Relaxed structures: MgFe2

One point defect at a time was put into MgFe2: Mg vacancy; Fe-on-Mg antisite; Fe vacancy. The perfect cell has 24 atoms. Its lattice was held, and the atoms relaxed.

MgFe2 (Fd-3m), spin-polarized, relaxed in r2SCAN:
{"group": "Fd-3m", "origin": 2, "cell": {"a": 7.039}, "sites": [["Fe", "16d", 0, 0, 0.5], ["Mg", "8a", 0.125, 0.125, 0.125]]}

A neutral Mg vacancy in MgFe2 (Fd-3m), 24-atom cell, spin-polarized, relaxed in r2SCAN:
{"group": "P-43m", "cell": {"a": 7.039}, "sites": [["Fe", "4e", 0.1258, 0.1258, 0.1258], ["Fe", "12i", 0.1232, 0.3747, 0.3747], ["Mg", "3d", 0, 0, 0.5], ["Mg", "4e", 0.2535, 0.2535, 0.7465]]}

A neutral Mg vacancy in MgFe2 (Fd-3m), 24-atom cell, spin-polarized, relaxed in PBEsol:
{"group": "P-43m", "cell": {"a": 6.765}, "sites": [["Fe", "4e", 0.1248, 0.1248, 0.1248], ["Fe", "12i", 0.1248, 0.3743, 0.3743], ["Mg", "3d", 0, 0, 0.5], ["Mg", "4e", 0.2574, 0.2574, 0.7426]]}

A neutral Fe-on-Mg antisite in MgFe2 (Fd-3m), 24-atom cell, spin-polarized, relaxed in r2SCAN:
{"group": "P-43m", "cell": {"a": 7.039}, "sites": [["Fe", "1b", 0.5, 0.5, 0.5], ["Fe", "4e", 0.125, 0.125, 0.125], ["Fe", "12i", 0.1299, 0.3767, 0.3767], ["Mg", "3d", 0, 0, 0.5], ["Mg", "4e", 0.2548, 0.2548, 0.7452]]}

A neutral Fe-on-Mg antisite in MgFe2 (Fd-3m), 24-atom cell, spin-polarized, relaxed in PBEsol:
{"group": "P-43m", "cell": {"a": 6.765}, "sites": [["Fe", "1b", 0.5, 0.5, 0.5], ["Fe", "4e", 0.1252, 0.1252, 0.1252], ["Fe", "12i", 0.1301, 0.3775, 0.3775], ["Mg", "3d", 0, 0, 0.5], ["Mg", "4e", 0.2526, 0.2526, 0.7474]]}

A neutral Fe vacancy in MgFe2 (Fd-3m), 24-atom cell, spin-polarized, relaxed in r2SCAN:
{"group": "R-3m", "cell": {"a": 9.954, "c": 12.191}, "sites": [["Fe", "9e", 0, 0.5, 0], ["Fe", "18g", 0, 0.2524, 0.5], ["Fe", "18h", 0.0839, 0.1679, 0.1642], ["Mg", "6c", 0, 0, 0.3741], ["Mg", "18h", 0.0057, 0.5028, 0.3747]]}

A neutral Fe vacancy in MgFe2 (Fd-3m), 24-atom cell, spin-polarized, relaxed in PBEsol:
{"group": "R-3m", "cell": {"a": 9.567, "c": 11.717}, "sites": [["Fe", "9e", 0, 0.5, 0], ["Fe", "18g", 0, 0.2527, 0.5], ["Fe", "18h", 0.0814, 0.1629, 0.172], ["Mg", "6c", 0, 0, 0.3766], ["Mg", "18h", 0.0022, 0.5011, 0.6254]]}
